Relaxed structures: Sc2ZnVO6

In Sc2ZnVO6, one O atom in 18 (site 3 of 6) was replaced by N or F. All runs used one cell of 30 atoms, in which the atoms and the lattice relaxed.

Sc2ZnVO6 (P1), spin-polarized, relaxed in HSE06:
30
Lattice="2.614 -1.5632 4.6947 -5.0533 2.9729 4.6709 -7.7718 -4.5544 -0.0044" pbc="T T T"
Sc -2.516 -1.488 0.833
O -1.473 0.11 1.706
O -6.652 -3.139 1.806
O -4.304 -1.554 1.8
V -10.256 -3.06 2.616
V -5.109 -3.054 2.625
Sc -5.046 -0.079 3.121
Sc 0.1 -0.073 3.13
O -5.816 -4.385 3.993
O -8.736 -3.098 3.973
O -3.589 -3.092 3.983
O -10.958 -1.748 4.029
O -5.811 -1.742 4.038
O -0.665 -1.735 4.048
O -8.337 0.157 3.978
O -3.19 0.164 3.988
O -6.11 1.45 3.968
Zn -7.695 -1.571 4.644
Zn -2.549 -1.565 4.654
Sc -10.195 -3.064 5.509
Sc -5.048 -3.058 5.518
O -9.152 -1.465 6.382
O -4.005 -1.459 6.391
O -6.837 -3.124 6.486
O -6.559 -0.16 6.487
O -1.413 -0.154 6.496
O -4.211 1.425 6.481
V -5.016 -0.075 7.306
Sc -7.579 -1.649 7.806
Zn -2.455 1.414 9.334

Sc2ZnVO6 (P1), spin-polarized, relaxed in PBEsol:
30
Lattice="2.6012 -1.5445 4.6367 -5.0805 2.9663 4.6517 -7.7717 -4.504 0.0153" pbc="T T T"
Sc -2.516 -1.484 0.841
O -4.352 -1.514 1.745
O -1.503 0.123 1.707
O -6.693 -3.112 1.787
V -10.251 -3.012 2.617
V -5.1 -3.015 2.607
Sc -7.672 -4.558 3.127
Sc -5.051 -0.052 3.122
O -5.818 -4.347 3.968
O -8.747 -3.031 3.961
O -3.596 -3.034 3.951
O -10.977 -1.711 4.019
O -5.826 -1.713 4.009
O -0.675 -1.715 3.999
O -8.349 0.162 3.972
O -3.198 0.16 3.962
Zn -12.828 -1.542 4.692
Zn -7.677 -1.544 4.682
Zn -2.526 -1.546 4.671
Sc -10.217 -3.024 5.498
Sc -5.066 -3.026 5.488
O -6.902 -3.057 6.391
O -9.204 -1.416 6.364
O -4.053 -1.419 6.354
O -1.471 -0.15 6.418
O -6.622 -0.148 6.428
O -4.281 1.45 6.386
V -5.029 -0.051 7.248
Sc -7.601 -1.594 7.768
O -3.525 -0.07 8.593

N substituting for O (site 3 of 6) in Sc2ZnVO6 (P1), 1 in 18, spin-polarized, relaxed in HSE06:
30
Lattice="2.6134 -1.5692 4.6593 -5.3028 3.038 4.7927 -7.86 -4.3472 0.1188" pbc="T T T"
Sc -2.519 -1.439 0.851
O -6.844 -3.043 1.827
O -4.44 -1.491 1.88
O -1.669 0.161 1.878
V -5.119 -2.839 2.724
V -10.123 -2.816 3.003
Sc -7.708 -4.419 3.18
Sc -5.183 0.169 3.191
O -0.662 -1.728 3.979
O -3.344 0.284 4.007
O -5.919 -4.22 4.119
O -3.632 -2.902 4.129
N -8.88 -2.784 4.093
O -11.197 -1.56 4.149
O -5.917 -1.595 4.103
O -6.327 1.601 4.133
O -8.657 0.325 4.189
Zn -2.478 -1.366 4.698
Zn -7.724 -1.312 4.828
Zn -12.993 -1.299 4.882
Sc -5.203 -2.989 5.608
Sc -2.67 1.476 5.69
O -1.882 -0.247 6.331
O -6.977 -0.078 6.541
O -4.571 1.508 6.5
O -7.108 -2.951 6.614
O -9.594 -1.287 6.707
O -4.437 -1.349 6.664
V -5.274 -0.034 7.434
Sc -7.908 -1.393 7.962

N substituting for O (site 3 of 6) in Sc2ZnVO6 (P1), 1 in 18, spin-polarized, relaxed in PBEsol:
30
Lattice="2.6045 -1.5443 4.6192 -5.2576 3.0314 4.7503 -7.8256 -4.3499 0.0893" pbc="T T T"
Sc -2.509 -1.45 0.835
O -6.787 -3.02 1.818
O -4.414 -1.468 1.829
O -1.64 0.167 1.816
V -5.098 -2.838 2.683
V -10.112 -2.822 2.907
Sc -7.681 -4.399 3.153
Sc -5.15 0.159 3.172
O -0.677 -1.714 3.934
N -8.839 -2.784 4.033
O -3.319 0.262 3.993
O -5.878 -4.217 4.069
O -3.607 -2.885 4.081
O -11.154 -1.56 4.083
O -5.889 -1.6 4.051
O -8.593 0.295 4.133
O -6.286 1.593 4.08
Zn -2.467 -1.374 4.702
Zn -7.705 -1.361 4.789
Zn -12.933 -1.332 4.849
Sc -5.173 -2.961 5.558
Sc -2.616 1.483 5.63
O -1.784 -0.217 6.301
O -4.529 1.538 6.419
O -7.084 -2.904 6.496
O -6.916 -0.08 6.453
O -9.524 -1.255 6.594
O -4.361 -1.327 6.559
V -5.234 -0.011 7.35
Sc -7.845 -1.377 7.885

N substituting for O (site 3 of 6) in Sc2ZnVO6 (P1), 1 in 18, spin-polarized, relaxed in r2SCAN:
30
Lattice="2.6167 -1.5599 4.6443 -5.2889 3.0428 4.7735 -7.858 -4.3573 0.0997" pbc="T T T"
Sc -2.518 -1.451 0.844
O -6.837 -3.05 1.798
O -4.444 -1.471 1.846
O -1.659 0.166 1.842
V -5.12 -2.841 2.693
V -10.139 -2.821 2.947
Sc -7.708 -4.416 3.173
Sc -5.172 0.167 3.199
O -0.674 -1.726 3.958
O -3.33 0.262 4.008
O -5.903 -4.229 4.086
O -3.619 -2.89 4.105
N -8.875 -2.787 4.06
O -11.204 -1.566 4.111
O -5.928 -1.596 4.079
O -6.311 1.612 4.112
O -8.639 0.305 4.161
Zn -2.47 -1.377 4.719
Zn -7.738 -1.343 4.825
Zn -12.985 -1.312 4.885
Sc -5.193 -2.978 5.578
Sc -2.641 1.482 5.668
O -1.822 -0.232 6.325
O -7.109 -2.931 6.549
O -6.958 -0.083 6.495
O -4.558 1.532 6.46
O -9.562 -1.273 6.639
O -4.395 -1.334 6.608
V -5.259 -0.023 7.39
Sc -7.891 -1.385 7.936

F substituting for O (site 3 of 6) in Sc2ZnVO6 (P1), 1 in 18, spin-polarized, relaxed in HSE06:
30
Lattice="2.6264 -1.5589 4.7111 -5.0904 2.9957 4.705 -7.8019 -4.5389 -0.0072" pbc="T T T"
Sc -2.509 -1.467 0.855
O -6.676 -3.141 1.838
O -1.534 0.163 1.793
O -4.281 -1.579 1.87
V -2.653 1.519 2.552
V -5.119 -3.064 2.66
Sc -5.128 -0.103 3.117
Sc 0.114 -0.124 3.104
O -5.849 -4.409 4.021
O -3.616 -3.125 4.014
O -10.959 -1.745 3.993
O -8.386 0.181 4.018
O -3.188 0.241 3.959
O -6.116 1.484 3.988
F -8.624 -3.047 4.111
O -5.831 -1.747 4.065
O -0.704 -1.708 4.067
Zn -2.598 -1.544 4.614
Zn -7.579 -1.342 4.937
Sc -10.336 -2.977 5.539
Sc -5.06 -3.074 5.562
O -9.237 -1.476 6.424
O -3.974 -1.501 6.362
O -6.742 -0.172 6.446
O -1.496 -0.117 6.425
O -4.289 1.555 6.425
O -6.86 -3.127 6.539
V -5.02 -0.07 7.356
Sc -7.569 -1.582 7.835
Zn -2.437 1.414 9.37

F substituting for O (site 3 of 6) in Sc2ZnVO6 (P1), 1 in 18, spin-polarized, relaxed in PBEsol:
30
Lattice="2.6013 -1.5497 4.6525 -5.1039 2.9796 4.6816 -7.7797 -4.4958 0.0275" pbc="T T T"
Sc -2.512 -1.443 0.865
O -6.731 -3.15 1.774
O -4.333 -1.511 1.79
O -1.547 0.153 1.768
V -2.635 1.509 2.539
V -5.091 -3.017 2.649
Sc 0.136 -0.102 3.046
Sc -5.107 -0.084 3.14
O -5.825 -4.363 3.982
O -3.594 -3.044 3.993
O -10.961 -1.729 4.004
O -5.86 -1.722 4.043
O -0.68 -1.708 4.004
O -8.38 0.176 4.021
O -3.196 0.216 3.952
F -8.653 -3.018 4.062
Zn -12.833 -1.515 4.74
Zn -2.541 -1.523 4.65
Zn -7.582 -1.368 4.937
Sc -5.062 -3.061 5.536
Sc -10.329 -2.965 5.556
O -1.553 -0.157 6.341
O -9.211 -1.448 6.368
O -4.075 -1.435 6.395
O -6.705 -0.136 6.447
O -4.331 1.49 6.38
O -6.903 -3.067 6.454
V -5.051 -0.08 7.333
Sc -7.609 -1.566 7.814
O -3.522 -0.05 8.63

F substituting for O (site 3 of 6) in Sc2ZnVO6 (P1), 1 in 18, spin-polarized, relaxed in r2SCAN:
30
Lattice="2.6219 -1.5578 4.6957 -5.099 2.9858 4.6968 -7.813 -4.5397 0.0052" pbc="T T T"
Sc -2.508 -1.471 0.857
O -6.699 -3.141 1.831
O -4.312 -1.557 1.831
O -1.53 0.162 1.778
V -2.654 1.513 2.541
V -5.119 -3.061 2.651
Sc -5.129 -0.107 3.14
Sc 0.125 -0.128 3.099
O -5.848 -4.423 4.021
O -3.618 -3.097 4.006
O -10.981 -1.753 3.996
O -0.705 -1.721 4.045
O -8.397 0.149 4.032
O -3.188 0.217 3.957
F -8.648 -3.051 4.093
O -5.858 -1.746 4.071
Zn -2.581 -1.549 4.653
Zn -5.062 2.958 4.706
Zn -7.605 -1.378 4.95
Sc -10.356 -2.992 5.544
Sc -5.078 -3.081 5.554
O -9.244 -1.483 6.407
O -4.009 -1.482 6.371
O -6.749 -0.175 6.442
O -1.516 -0.146 6.391
O -4.32 1.566 6.373
O -6.894 -3.119 6.505
V -5.04 -0.087 7.339
Sc -7.581 -1.59 7.844
O -3.501 -0.064 8.669
